Tetragonal Pt6Cu3NiAl6 from first principles

This crystal was modelled from Pt3Cu2Al3 (P4mm; itself made from TiAl3 by substitution) by replacing 25% of the Cu by Ni in an ordered pattern.

Structure relaxed by r2SCAN in the program VASP. Relaxed separately: the machine-learned potential PET-OMat-S.

Computing times, on virtual CPUs of a shared Intel Xeon server
Method | k-points | One run
r2SCAN (VASP) | 6×6×6 | not given
r2SCAN (GPAW) | 6×6×6 | 15 min on 8 CPUs
PET-OMat-S | n/a | under 1 s on 1 CPU
One run is the wall time to compute the 16-atom cell from scratch, at fixed geometry with those k-points, plus any analysis of its bands, orbitals and charges, which differs between methods.

The properties listed below are for a state with no moment on Ni. The density of states is a broadened average over interpolated bands, and can be 20% or more from the value at the Fermi level itself.

Property | Method and value
Formation energy (eV/atom) | r2SCAN gives −0.523, PET-OMat-S gives −0.498
Volume per atom (Å³) | r2SCAN gives 14.11, PET-OMat-S gives 14.43
Bulk modulus (GPa) | PET-OMat-S gives 143
Density of states within 0.4 eV of E_F (states/eV per atom) | r2SCAN gives 0.35

It has no band gap in r2SCAN.

At 0 K, PET-OMat-S finds no imaginary vibration in a supercell of 64 atoms. Its r2SCAN energy of mixing from Pt3Cu2Al3 and Pt3Ni2Al3 in the P4mm structure is −17 meV/atom.

data_Pt6Cu3NiAl6
_symmetry_space_group_name_H-M 'I4mm'
_symmetry_Int_Tables_number 107
_cell_length_a 5.549
_cell_length_b 5.549
_cell_length_c 14.663
_cell_angle_alpha 90
_cell_angle_beta 90
_cell_angle_gamma 90
loop_
_atom_site_label
_atom_site_fract_x
_atom_site_fract_y
_atom_site_fract_z
Al1 0.247 0.247 0.127
Al2 0 0.5 0.4838
Ni1 0 0 0.018
Cu1 0 0 0.511
Cu2 0 0 0.2571
Cu3 0 0 0.7541
Pt1 0.2512 0.2512 0.38
Pt2 0 0.5 0.2321